Crystal record: HfGeSi4P8 (I-4)

This crystal was derived from GeSi2N4 (I-42d; itself made from Si3N4 by substitution) by replacing 50% of the Ge by Hf in an ordered pattern, then replacing N by P.

Method
VASP relaxed the cell in PBEsol, with PBE PAW potentials (Si, P, Ge_d, Hf_pv), a 520 eV cutoff, Gaussian smearing of 0.1 eV. A copy was also relaxed with the machine-learned potential MACE-MPA-0.

Computing times, on virtual CPUs of a shared server
Method | k-points | One run
PBEsol (VASP) | 5×5×5 | 3.6 min on 2 CPUs
MACE-MPA-0 | n/a | under 1 s on 1 CPU
One run is the wall time to compute the 14-atom cell from scratch, at fixed geometry with those k-points, plus any analysis of its bands, orbitals and charges, which differs between methods.

The cell's proportions changed by 24% as it relaxed. A machine-learned potential finds that this structure, once disturbed, distorts and gains at least 8 meV per atom. The density of states is a broadened average over interpolated bands, and can be 20% or more from the value at the Fermi level itself. The formation energy's elemental references include orthorhombic P.

Structure
The crystal is tetragonal (I-4). Its primitive cell in extended XYZ format, in Å:
14
Lattice="3.4008 0 6.102 3.4008 0 -6.102 -3.4008 6.102 0" pbc="T T T"
P 1.13 4.95 -1.406
P 2.271 1.406 -1.152
P 2.933 1.945 4.508
P -1.13 4.696 1.152
P 4.531 1.152 1.406
P 0.468 1.594 1.945
P 2.933 4.157 1.594
P 0.468 4.508 4.157
Si 2.497 2.032 0.978
Si 0.903 5.124 2.032
Si 4.304 0.978 -2.032
Si -0.903 4.07 -0.978
Hf 1.7 3.051 -3.051
Ge 0 0 0

Stability
At 0 K, MACE-MPA-0 finds it unstable, with imaginary vibration at the zone centre (down to 63i cm⁻¹).

Properties
Property | PBEsol | MACE-MPA-0
Formation energy (eV/atom) | −0.090 | −0.102
Volume per atom (Å³) | 18.09 | 19.15
Density of states within 0.4 eV of E_F (states/eV per atom) | 0.26 | n/a

It has no band gap in PBEsol.